Relaxed structures: MgZn5O6

In MgZn5O6, every Zn atom was replaced by Cu, Cd or Sn. Each began in the structure of MgZn5O6, and the atoms and the lattice relaxed within its symmetry.

MgSn5O6 (P3m1), held on the lattice of MgZn5O6, relaxed in PBE:
{"group": "P3m1", "cell": {"a": 3.285, "c": 15.798}, "sites": [["Mg", "1a", 0, 0, 0.4772], ["O", "1a", 0, 0, 0.2907], ["O", "1a", 0, 0, 0.604], ["O", "1a", 0, 0, 0.9554], ["O", "1b", "1/3", "2/3", 0.2073], ["O", "1b", "1/3", "2/3", 0.5008], ["O", "1b", "1/3", "2/3", 0.7537], ["Sn", "1a", 0, 0, 0.1533], ["Sn", "1a", 0, 0, 0.826], ["Sn", "1b", "1/3", "2/3", 0.0169], ["Sn", "1b", "1/3", "2/3", 0.3433], ["Sn", "1b", "1/3", "2/3", 0.6321]]}
